Relaxed structures from a DFT study of Fe on Zr's site in ZrO2 (P21/c)

They can include metastable forms and reference structures, such as a clean host or a free molecule. Learned potentials proposed many of the starting structures, and made any amorphous part.

A periodic cell (FeO48Zr23, charge -2, net moment 4 μB), relaxed in DD-RSH-CAM:
72
Lattice="6.0144 -5.2253 -5.2696 6.0144 5.2253 -5.2696 3.4302 0 10.5104" pbc="T T T"
O 8.529 0.9 -7.118
Zr 10.283 -0.203 -6.823
Zr 7.34 2.411 -6.364
Zr 7.369 -2.861 -6.349
O 9.057 -1.686 -6.066
O 10.973 1.247 -5.391
O 6.199 3.932 -5.192
O 6.232 -1.256 -5.127
O 11.39 -1.276 -5.133
O 8.129 -3.472 -4.538
O 8.117 1.71 -4.493
Zr 9.771 -2.402 -4.202
Zr 9.826 2.853 -4.158
Zr 6.921 0.226 -3.749
Zr 12.065 0.217 -3.742
O 8.628 -0.889 -3.416
O 5.371 1.319 -2.791
O 10.513 1.346 -2.769
O 5.281 -3.852 -2.707
O 5.829 -1.342 -2.507
O 10.945 -1.331 -2.49
O 5.732 3.814 -2.467
O 2.56 0.895 -1.877
O 7.693 0.912 -1.861
O 12.837 0.912 -1.872
O 7.704 -4.311 -1.807
Zr 4.251 -0.245 -1.548
Zr 9.39 -0.221 -1.535
Zr 14.568 -0.205 -1.533
Zr 6.496 -2.873 -1.132
Zr 6.473 2.39 -1.116
O 3.053 -1.722 -0.792
O 8.201 -1.704 -0.787
O 8.183 3.511 -0.781
O 4.938 1.261 -0.158
O 10.084 1.274 -0.148
O 5.369 -1.265 0.126
O 10.516 -1.264 0.132
O 7.263 -3.516 0.788
O 7.261 1.703 0.774
O 12.406 1.709 0.762
Zr 8.965 -2.394 1.089
Zr 8.956 2.848 1.089
Zr 6.059 0.222 1.515
Zr 11.209 0.233 1.523
Fe 0.964 0.19 1.586
O 7.766 -0.904 1.838
O 12.898 -0.897 1.818
O 7.757 4.316 1.845
O 2.696 -0.955 1.88
O 9.683 -3.9 2.443
O 4.516 1.346 2.473
O 9.644 1.353 2.477
O 10.098 3.888 2.732
O 4.999 -1.341 2.77
O 10.073 -1.344 2.754
O 6.843 0.922 3.389
Zr 3.352 -0.226 3.693
Zr 8.531 -0.233 3.728
Zr 5.638 2.393 4.145
Zr 5.639 -2.83 4.153
O 7.319 -1.685 4.473
O 7.304 3.554 4.475
O 9.138 -3.865 5.007
O 4.092 1.284 5.105
O 9.225 1.269 5.102
O 4.499 -1.27 5.387
O 6.42 1.704 6.011
Zr 8.131 2.881 6.343
Zr 8.152 -2.449 6.356
Zr 5.232 0.222 6.756
O 6.918 -0.928 7.095

A periodic cell (FeO48Zr23, charge -3, net moment 3 μB), relaxed in DD-RSH-CAM:
72
Lattice="6.0144 -5.2253 -5.2696 6.0144 5.2253 -5.2696 3.4302 0 10.5104" pbc="T T T"
O 8.542 0.899 -7.102
Zr 10.302 -0.185 -6.837
Zr 7.345 2.427 -6.366
Zr 7.375 -2.848 -6.34
O 9.087 -1.689 -6.085
O 10.982 1.272 -5.401
O 6.228 3.934 -5.199
O 11.404 -1.255 -5.137
O 6.254 -1.238 -5.126
O 8.12 -3.427 -4.51
O 8.127 1.73 -4.488
Zr 9.789 -2.38 -4.198
Zr 9.836 2.873 -4.164
Zr 6.932 0.244 -3.745
Zr 12.087 0.241 -3.745
O 8.65 -0.858 -3.426
O 5.379 1.332 -2.784
O 10.52 1.37 -2.782
O 5.326 -3.845 -2.722
O 5.848 -1.327 -2.51
O 10.963 -1.312 -2.503
O 5.757 3.825 -2.472
O 2.56 0.892 -1.857
O 7.704 0.927 -1.855
O 12.839 0.913 -1.861
O 7.752 -4.272 -1.781
Zr 4.261 -0.224 -1.553
Zr 9.414 -0.2 -1.532
Zr 14.579 -0.186 -1.53
Zr 6.525 -2.856 -1.133
Zr 6.495 2.411 -1.111
O 3.072 -1.714 -0.808
O 8.218 -1.678 -0.791
O 8.206 3.525 -0.789
O 4.946 1.282 -0.161
O 10.084 1.292 -0.148
O 5.38 -1.243 0.116
O 10.542 -1.243 0.123
O 7.264 -3.471 0.804
O 7.264 1.737 0.785
O 12.402 1.759 0.78
Zr 8.989 -2.369 1.098
Zr 8.983 2.868 1.089
Zr 6.077 0.242 1.52
Zr 11.212 0.257 1.524
Fe 0.979 0.204 1.566
O 7.798 -0.857 1.824
O 12.932 -0.856 1.799
O 7.789 4.363 1.83
O 2.676 -0.933 1.868
O 9.696 -3.879 2.46
O 4.519 1.368 2.469
O 9.644 1.38 2.499
O 5.009 -1.32 2.75
O 10.123 3.913 2.729
O 10.113 -1.339 2.753
O 6.832 0.919 3.411
Zr 3.371 -0.204 3.697
Zr 8.55 -0.216 3.723
Zr 5.649 2.414 4.146
Zr 5.651 -2.808 4.151
O 7.35 -1.686 4.461
O 7.335 3.545 4.456
O 9.148 -3.858 5.025
O 4.106 1.298 5.114
O 9.234 1.278 5.119
O 4.524 -1.243 5.373
O 6.426 1.747 6.038
Zr 8.16 -2.438 6.346
Zr 8.148 2.902 6.341
Zr 5.238 0.237 6.751
O 6.951 -0.889 7.084

A periodic cell (FeO48Zr23, charge -4, net moment 4 μB), relaxed in DD-RSH-CAM:
72
Lattice="6.0144 -5.2253 -5.2696 6.0144 5.2253 -5.2696 3.4302 0 10.5104" pbc="T T T"
O 8.467 0.855 -7.102
Zr 10.272 -0.216 -6.791
Zr 7.322 2.408 -6.357
Zr 7.384 -2.859 -6.31
O 9.028 -1.658 -6.017
O 10.974 1.239 -5.353
O 6.14 3.823 -5.283
O 6.287 -1.232 -5.182
O 11.402 -1.282 -5.097
O 8.328 -3.605 -4.646
O 8.121 1.679 -4.515
Zr 9.811 -2.386 -4.185
Zr 9.838 2.833 -4.17
Zr 4.794 -2.444 -4.107
Zr 6.909 0.226 -3.76
Zr 12.099 0.249 -3.755
Fe 6.772 -4.071 -3.618
O 8.62 -0.909 -3.405
O 5.378 1.327 -2.817
O 10.535 1.346 -2.765
O 5.041 -3.89 -2.6
O 10.936 -1.334 -2.484
O 5.764 -1.209 -2.476
O 5.637 3.756 -2.416
O 7.741 -4.251 -1.899
O 12.88 0.944 -1.894
O 2.567 0.964 -1.94
O 7.721 0.95 -1.892
Zr 4.201 -0.22 -1.533
Zr 9.39 -0.222 -1.534
Zr 14.588 -0.236 -1.523
Zr 6.465 -2.834 -1.26
Zr 6.479 2.392 -1.138
O 3.029 -1.724 -0.798
O 8.18 -1.661 -0.79
O 8.149 3.559 -0.746
O 4.98 1.279 -0.176
O 10.077 1.282 -0.159
O 10.501 -1.26 0.125
O 5.34 -1.248 0.13
O 7.311 -3.57 0.729
O 12.413 1.672 0.746
O 7.291 1.677 0.76
Zr 8.962 -2.413 1.067
Zr 8.967 2.85 1.076
Zr 6.072 0.208 1.508
Zr 11.225 0.232 1.523
O 7.76 -0.93 1.835
O 12.858 -0.933 1.835
O 2.706 -1.052 1.918
O 7.753 4.281 1.878
O 9.66 -3.916 2.454
O 4.542 1.341 2.464
O 9.628 1.36 2.47
O 10.066 -1.37 2.73
O 10.115 3.895 2.701
O 5.059 -1.335 2.773
O 6.864 0.93 3.381
Zr 3.292 -0.235 3.613
Zr 8.552 -0.249 3.724
Zr 5.641 2.384 4.143
Zr 5.671 -2.819 4.169
O 7.358 -1.693 4.477
O 7.229 3.609 4.491
O 9.212 -3.92 5.076
O 9.21 1.238 5.105
O 4.094 1.294 5.102
O 4.502 -1.279 5.371
O 6.434 1.696 5.985
Zr 8.13 2.894 6.352
Zr 5.23 0.224 6.742
O 6.893 -0.899 7.107

A periodic cell (FeO48Zr23, charge -4, net moment 2 μB), relaxed in DD-RSH-CAM:
72
Lattice="6.0144 -5.2253 -5.2696 6.0144 5.2253 -5.2696 3.4302 0 10.5104" pbc="T T T"
O 8.509 0.876 -7.088
Zr 10.265 -0.226 -6.804
Zr 7.338 2.429 -6.356
Zr 7.297 -2.931 -6.314
O 9.077 -1.734 -6.079
O 10.97 1.233 -5.382
O 6.241 3.924 -5.152
O 11.377 -1.288 -5.112
O 6.228 -1.238 -5.134
O 8.102 -3.5 -4.511
O 8.121 1.707 -4.486
Zr 9.757 -2.417 -4.207
Zr 9.851 2.842 -4.156
Zr 6.916 0.225 -3.756
Zr 12.082 0.228 -3.725
O 8.627 -0.892 -3.428
O 5.381 1.319 -2.798
O 10.486 1.316 -2.781
O 5.266 -3.86 -2.692
O 5.839 -1.354 -2.526
O 10.949 -1.327 -2.487
O 5.73 3.814 -2.458
O 2.592 0.879 -1.9
O 7.684 0.893 -1.851
O 12.808 0.928 -1.881
O 7.692 -4.356 -1.787
Zr 4.246 -0.242 -1.568
Zr 9.394 -0.217 -1.537
Zr 14.614 -0.151 -1.528
Zr 6.509 -2.907 -1.149
Zr 6.485 2.396 -1.095
O 3.066 -1.743 -0.807
O 8.222 -1.723 -0.816
O 8.149 3.499 -0.754
O 4.934 1.249 -0.158
O 10.04 1.266 -0.13
O 5.378 -1.276 0.092
O 10.532 -1.249 0.123
O 7.263 -3.495 0.786
O 7.254 1.717 0.788
O 12.35 1.747 0.797
Zr 8.978 -2.386 1.077
Zr 8.945 2.858 1.093
Zr 6.045 0.212 1.505
Zr 11.202 0.242 1.531
Fe 0.958 0.15 1.617
O 7.797 -0.87 1.802
O 12.901 -0.879 1.816
O 7.766 4.329 1.847
O 2.724 -0.952 1.851
O 9.653 -3.894 2.418
O 4.521 1.367 2.465
O 9.642 1.369 2.493
O 5.135 -1.309 2.683
O 10.065 -1.35 2.738
O 10.128 3.889 2.724
O 6.844 0.93 3.387
Zr 3.417 -0.285 3.673
Zr 8.529 -0.238 3.719
Zr 5.66 2.403 4.14
Zr 5.589 -2.796 4.152
O 7.299 -1.637 4.474
O 7.34 3.537 4.477
O 8.981 -3.813 5.057
O 4.124 1.296 5.11
O 9.225 1.273 5.105
O 4.505 -1.254 5.4
O 6.438 1.721 6.016
Zr 8.132 2.894 6.34
Zr 8.136 -2.445 6.356
Zr 5.237 0.236 6.758
O 6.924 -0.904 7.076

A periodic cell (FeO48Zr23, charge +2, net moment 6 μB), relaxed in HSE06:
72
Lattice="6.0144 -5.2253 -5.2696 6.0144 5.2253 -5.2696 3.4302 0 10.5104" pbc="T T T"
O 8.553 0.91 -7.113
Zr 10.25 -0.213 -6.816
Zr 7.378 2.395 -6.384
O 9.061 -1.733 -6.025
O 10.926 1.287 -5.444
O 6.267 -1.268 -5.135
O 11.387 -1.26 -5.148
O 6.204 4.139 -5.103
O 8.106 1.732 -4.475
O 7.951 -3.615 -4.383
Zr 9.813 2.83 -4.177
Zr 9.904 -2.355 -4.146
Zr 12.082 0.228 -3.775
Zr 6.911 0.236 -3.742
O 8.598 -0.966 -3.438
O 5.465 -3.903 -2.83
O 10.51 1.321 -2.795
O 5.352 1.36 -2.75
O 10.969 -1.353 -2.539
O 5.779 -1.308 -2.51
O 5.832 3.873 -2.48
O 7.701 0.901 -1.86
O 12.853 0.896 -1.896
O 7.745 -4.342 -1.779
O 2.499 0.919 -1.772
Zr 14.528 -0.273 -1.6
Zr 9.402 -0.223 -1.556
Zr 4.217 -0.184 -1.52
Zr 6.415 -2.743 -1.114
Zr 6.506 2.371 -1.102
O 3.059 -1.717 -0.795
O 8.188 -1.737 -0.843
O 8.199 3.561 -0.813
O 10.087 1.265 -0.156
O 4.901 1.287 -0.106
O 5.39 -1.264 0.108
O 10.521 -1.278 0.086
O 7.265 -3.545 0.705
O 7.265 1.708 0.769
O 12.41 1.722 0.783
Zr 8.955 -2.395 1.053
Zr 8.98 2.824 1.079
Zr 6.082 0.217 1.518
Zr 11.208 0.226 1.494
Fe 0.899 -0.086 1.724
O 7.777 -0.911 1.821
O 12.915 -0.903 1.84
O 7.763 4.3 1.814
O 2.639 -0.879 1.852
O 9.643 -3.857 2.464
O 4.481 1.336 2.507
O 9.651 1.34 2.48
O 4.992 -1.368 2.74
O 10.114 -1.316 2.719
O 10.103 3.878 2.734
O 6.814 0.874 3.42
Zr 3.522 -0.28 3.747
Zr 8.537 -0.196 3.716
Zr 10.78 -2.747 4.054
Zr 5.663 -2.866 4.15
Zr 5.632 2.39 4.162
O 7.351 3.486 4.45
O 7.386 -1.741 4.464
O 9.04 -3.799 4.947
O 4.089 1.246 5.129
O 9.222 1.309 5.117
O 4.552 -1.287 5.375
O 6.389 1.739 6.069
Zr 8.099 2.855 6.347
Zr 8.086 -2.364 6.398
Zr 5.192 0.232 6.785
O 6.893 -0.863 7.102

A periodic cell (FeO48Zr23, charge +1, net moment 5 μB), relaxed in HSE06:
72
Lattice="6.0144 -5.2253 -5.2696 6.0144 5.2253 -5.2696 3.4302 0 10.5104" pbc="T T T"
O 8.558 0.918 -7.106
Zr 10.243 -0.23 -6.797
Zr 7.35 2.408 -6.373
O 9.051 -1.74 -6.014
O 10.907 1.298 -5.411
O 6.269 -1.266 -5.151
O 11.4 -1.26 -5.154
O 6.238 4.041 -5.097
O 8.096 1.743 -4.457
O 8.052 -3.624 -4.34
Zr 9.897 -2.357 -4.155
Zr 9.791 2.846 -4.171
Zr 12.08 0.227 -3.766
Zr 6.906 0.226 -3.749
O 8.603 -0.956 -3.438
O 5.483 -3.927 -2.789
O 5.352 1.345 -2.761
O 10.501 1.341 -2.792
O 5.792 -1.333 -2.538
O 10.973 -1.334 -2.539
O 5.827 3.872 -2.498
O 7.689 0.888 -1.864
O 12.854 0.941 -1.921
O 2.518 0.905 -1.807
O 7.664 -4.369 -1.613
Zr 9.396 -0.219 -1.551
Zr 4.22 -0.206 -1.548
Zr 14.566 -0.176 -1.55
Zr 6.408 -2.765 -1.127
Zr 6.511 2.374 -1.115
O 3.043 -1.709 -0.777
O 8.183 -1.699 -0.818
O 8.234 3.481 -0.82
O 4.908 1.279 -0.122
O 10.094 1.262 -0.146
O 5.376 -1.27 0.108
O 10.535 -1.273 0.091
O 7.304 -3.572 0.666
O 7.256 1.708 0.774
O 12.437 1.69 0.753
Zr 8.981 -2.38 1.045
Zr 8.961 2.84 1.095
Zr 6.067 0.222 1.513
Zr 11.216 0.232 1.506
Fe 0.84 -0.025 1.637
O 7.753 -0.933 1.825
O 7.768 4.327 1.821
O 12.913 -0.909 1.854
O 2.567 -0.81 1.863
O 9.666 -3.875 2.429
O 4.499 1.349 2.497
O 9.655 1.346 2.481
O 4.934 -1.345 2.733
O 10.098 -1.335 2.719
O 10.099 3.895 2.753
O 6.834 0.907 3.393
Zr 8.526 -0.216 3.713
Zr 3.457 -0.251 3.756
Zr 5.643 -2.842 4.149
Zr 10.73 -2.816 4.073
Zr 5.659 2.403 4.147
O 7.322 -1.678 4.47
O 7.356 3.541 4.463
O 9.16 -3.831 4.99
O 4.096 1.263 5.102
O 9.215 1.289 5.113
O 4.53 -1.277 5.382
O 6.407 1.726 6.04
Zr 8.143 -2.431 6.319
Zr 8.107 2.854 6.347
Zr 5.223 0.214 6.768
O 6.906 -0.906 7.093

A periodic cell (FeO48Zr23, net moment 6 μB), relaxed in HSE06:
72
Lattice="6.0144 -5.2253 -5.2696 6.0144 5.2253 -5.2696 3.4302 0 10.5104" pbc="T T T"
O 8.533 0.899 -7.071
Zr 10.263 -0.237 -6.814
Zr 7.341 -2.864 -6.359
Zr 7.356 2.429 -6.355
O 9.057 -1.745 -6.051
O 10.934 1.274 -5.402
O 11.39 -1.276 -5.155
O 6.239 -1.248 -5.142
O 6.23 4.036 -5.124
O 8.081 -3.579 -4.452
O 8.115 1.784 -4.414
Zr 9.793 -2.423 -4.176
Zr 9.908 2.757 -4.216
Fe 6.837 -4.939 -3.705
Zr 6.921 0.224 -3.735
Zr 12.097 0.188 -3.747
O 8.636 -0.893 -3.45
O 5.348 -3.904 -2.773
O 5.364 1.345 -2.765
O 10.518 1.312 -2.78
O 5.827 -1.353 -2.522
O 10.965 -1.37 -2.523
O 5.809 3.875 -2.509
O 7.673 -4.357 -1.852
O 12.832 0.885 -1.852
O 2.542 0.886 -1.836
O 7.676 0.864 -1.83
Zr 4.259 -0.224 -1.543
Zr 9.402 -0.228 -1.543
Zr 14.577 -0.2 -1.53
Zr 6.52 -2.856 -1.143
Zr 6.486 2.397 -1.124
O 8.226 3.49 -0.877
O 3.079 -1.723 -0.784
O 8.227 -1.747 -0.822
O 4.924 1.263 -0.131
O 10.073 1.276 -0.15
O 5.406 -1.269 0.11
O 10.534 -1.259 0.119
O 7.25 -3.509 0.782
O 7.253 1.74 0.781
O 12.389 1.731 0.779
Zr 8.966 -2.389 1.094
Zr 8.98 2.83 1.082
Zr 6.068 0.229 1.507
Zr 11.209 0.228 1.524
O 2.523 -0.876 1.779
O 7.77 -0.89 1.819
O 12.909 -0.894 1.833
O 7.795 4.333 1.807
O 9.661 -3.888 2.48
O 4.466 1.303 2.488
O 9.64 1.35 2.486
O 4.882 -1.355 2.715
O 10.09 -1.346 2.748
O 10.117 3.882 2.748
O 6.815 0.896 3.407
Zr 8.542 -0.215 3.724
Zr 3.388 -0.174 3.763
Zr 5.633 -2.837 4.147
Zr 5.653 2.401 4.161
O 7.322 -1.699 4.446
O 7.353 3.515 4.451
O 9.154 -3.884 5.073
O 4.071 1.283 5.132
O 9.237 1.3 5.122
O 4.516 -1.255 5.377
O 6.409 1.731 6.045
Zr 8.125 -2.414 6.338
Zr 8.141 2.88 6.348
Zr 5.23 0.228 6.782
O 6.925 -0.896 7.084

A periodic cell (FeO48Zr23, charge +2, net moment 6 μB), relaxed in DD-RSH-CAM:
72
Lattice="6.0144 -5.2253 -5.2696 6.0144 5.2253 -5.2696 3.4302 0 10.5104" pbc="T T T"
O 8.58 0.935 -7.142
Zr 10.253 -0.214 -6.812
Zr 7.39 2.387 -6.393
O 9.051 -1.712 -5.998
O 10.936 1.295 -5.458
O 6.253 -1.273 -5.128
O 11.373 -1.255 -5.135
O 6.176 4.161 -5.077
O 8.122 1.706 -4.507
O 7.954 -3.64 -4.375
Zr 9.794 2.841 -4.165
Zr 9.911 -2.354 -4.134
Zr 12.089 0.236 -3.787
Zr 6.919 0.238 -3.747
O 8.586 -0.992 -3.413
O 5.5 -3.899 -2.857
O 10.529 1.322 -2.81
O 5.369 1.358 -2.767
O 5.756 -1.301 -2.502
O 10.954 -1.348 -2.529
O 5.822 3.877 -2.47
O 7.717 0.924 -1.897
O 12.885 0.933 -1.942
O 7.741 -4.32 -1.754
O 2.513 0.951 -1.794
Zr 9.393 -0.224 -1.555
Zr 4.208 -0.179 -1.517
Zr 6.408 -2.729 -1.112
Zr 6.521 2.369 -1.11
O 3.037 -1.684 -0.764
O 8.154 -1.675 -0.795
O 8.202 3.547 -0.778
O 10.114 1.26 -0.171
O 4.914 1.294 -0.121
O 5.37 -1.268 0.121
O 10.506 -1.286 0.097
O 7.307 -3.604 0.627
O 7.283 1.67 0.739
O 12.434 1.693 0.754
Zr 8.949 -2.391 1.043
Zr 8.974 2.815 1.079
Zr 6.087 0.216 1.515
Zr 11.218 0.224 1.487
Fe 0.878 -0.085 1.74
O 7.74 4.265 1.84
O 7.754 -0.951 1.859
O 2.619 -0.906 1.906
O 12.9 -0.93 1.87
O 9.661 -3.853 2.447
O 4.505 1.33 2.492
O 9.673 1.328 2.463
O 10.105 -1.311 2.73
O 10.083 3.875 2.748
O 4.979 -1.365 2.76
O 6.838 0.903 3.389
Zr 8.528 -0.202 3.72
Zr 8.503 4.937 3.665
Zr 3.512 -0.296 3.757
Zr 10.796 -2.727 4.038
Zr 5.676 -2.868 4.145
Zr 5.637 2.381 4.155
O 7.359 -1.705 4.499
O 7.329 3.509 4.476
O 9.041 -3.79 4.918
O 4.107 1.243 5.111
O 9.241 1.313 5.101
O 4.536 -1.289 5.39
O 6.406 1.712 6.041
Zr 8.07 -2.35 6.397
Zr 8.092 2.857 6.35
Zr 5.192 0.239 6.781
O 6.868 -0.886 7.135

A periodic cell (FeO48Zr23, charge +1, net moment 5 μB), relaxed in DD-RSH-CAM:
72
Lattice="6.0144 -5.2253 -5.2696 6.0144 5.2253 -5.2696 3.4302 0 10.5104" pbc="T T T"
O 8.565 0.938 -7.14
Zr 10.217 -0.229 -6.788
Zr 7.355 2.407 -6.377
O 9.039 -1.719 -5.986
O 10.925 1.299 -5.437
O 6.255 -1.259 -5.142
O 11.386 -1.253 -5.133
O 6.209 4.037 -5.07
O 8.121 1.699 -4.501
O 8.055 -3.615 -4.348
Zr 9.781 2.846 -4.166
Zr 9.907 -2.343 -4.146
Zr 6.915 0.227 -3.755
Zr 12.095 0.241 -3.768
O 8.594 -0.978 -3.409
O 5.498 -3.919 -2.81
O 5.374 1.346 -2.774
O 10.521 1.335 -2.803
O 5.777 -1.324 -2.521
O 10.959 -1.334 -2.522
O 5.8 3.874 -2.467
O 7.712 0.923 -1.891
O 12.878 0.964 -1.944
O 2.523 0.931 -1.818
O 7.721 -4.331 -1.741
Zr 4.206 -0.204 -1.548
Zr 9.39 -0.222 -1.548
Zr 14.563 -0.182 -1.532
Zr 6.398 -2.749 -1.118
Zr 6.516 2.371 -1.112
O 3.029 -1.689 -0.758
O 8.157 -1.681 -0.8
O 8.2 3.542 -0.771
O 10.113 1.26 -0.162
O 4.922 1.286 -0.133
O 5.361 -1.272 0.113
O 10.507 -1.281 0.103
O 7.312 -3.606 0.621
O 7.277 1.686 0.744
O 12.457 1.666 0.726
Zr 8.959 -2.387 1.039
Zr 8.953 2.85 1.108
Zr 6.076 0.224 1.505
Zr 11.215 0.233 1.498
Fe 0.831 -0.063 1.7
O 7.74 -0.952 1.845
O 2.581 -0.889 1.902
O 12.892 -0.934 1.881
O 7.748 4.301 1.863
O 9.68 -3.869 2.41
O 4.515 1.344 2.479
O 9.667 1.345 2.467
O 4.955 -1.351 2.748
O 10.077 -1.328 2.728
O 10.082 3.899 2.772
O 6.851 0.933 3.363
Zr 3.49 -0.281 3.746
Zr 8.519 -0.214 3.718
Zr 5.661 -2.853 4.148
Zr 10.722 -2.803 4.061
Zr 5.658 2.396 4.148
O 7.309 -1.655 4.496
O 7.329 3.562 4.494
O 9.164 -3.811 4.96
O 4.114 1.252 5.086
O 9.228 1.295 5.102
O 4.516 -1.286 5.396
O 6.419 1.698 6.015
Zr 8.145 -2.43 6.32
Zr 8.094 2.852 6.349
Zr 5.225 0.216 6.769
O 6.89 -0.925 7.119

A periodic cell (FeO48Zr23, net moment 6 μB), relaxed in DD-RSH-CAM with forces of up to 0.24 eV/Å left:
72
Lattice="6.0144 -5.2253 -5.2696 6.0144 5.2253 -5.2696 3.4302 0 10.5104" pbc="T T T"
O 8.551 0.924 -7.101
Zr 10.252 -0.241 -6.809
Zr 7.344 -2.867 -6.353
Zr 7.366 2.429 -6.356
O 9.041 -1.722 -6.03
O 10.953 1.272 -5.419
O 11.371 -1.283 -5.14
O 6.213 -1.233 -5.133
O 6.217 4.055 -5.098
O 8.075 -3.573 -4.482
O 8.14 1.746 -4.451
Zr 9.767 -2.429 -4.175
Zr 9.917 2.732 -4.221
Zr 12.109 0.178 -3.751
Fe 6.839 -4.947 -3.674
Zr 6.925 0.228 -3.736
O 8.621 -0.912 -3.421
O 5.361 -3.899 -2.789
O 10.538 1.297 -2.797
O 5.384 1.352 -2.775
O 10.95 -1.376 -2.504
O 5.817 -1.35 -2.511
O 5.8 3.889 -2.498
O 7.688 -4.344 -1.896
O 2.558 0.907 -1.86
O 7.694 0.889 -1.852
O 12.849 0.91 -1.881
Zr 4.256 -0.228 -1.541
Zr 9.399 -0.231 -1.542
Zr 14.573 -0.193 -1.521
Zr 6.531 -2.857 -1.147
Zr 6.489 2.394 -1.119
O 8.208 3.519 -0.855
O 3.07 -1.7 -0.754
O 8.214 -1.73 -0.799
O 10.088 1.282 -0.166
O 4.938 1.257 -0.142
O 5.396 -1.282 0.123
O 10.515 -1.258 0.136
O 7.274 -3.546 0.747
O 7.268 1.716 0.757
O 12.402 1.712 0.752
Zr 8.962 -2.388 1.101
Zr 8.974 2.832 1.084
Zr 6.069 0.23 1.504
Zr 11.214 0.234 1.519
O 2.506 -0.93 1.805
O 7.75 -0.915 1.843
O 7.779 4.304 1.838
O 12.896 -0.911 1.858
O 9.678 -3.892 2.467
O 4.47 1.288 2.472
O 9.656 1.349 2.467
O 4.863 -1.363 2.727
O 10.071 -1.341 2.761
O 10.102 3.885 2.769
O 6.827 0.925 3.378
Zr 8.536 -0.214 3.722
Zr 3.395 -0.176 3.772
Zr 5.642 -2.839 4.142
Zr 5.662 2.404 4.16
O 7.3 -1.668 4.466
O 7.342 3.541 4.482
O 9.151 -3.868 5.056
O 4.091 1.288 5.115
O 9.252 1.314 5.107
O 4.496 -1.25 5.393
O 6.427 1.712 6.022
Zr 8.121 -2.408 6.332
Zr 8.137 2.884 6.352
Zr 5.238 0.234 6.783
O 6.909 -0.918 7.113
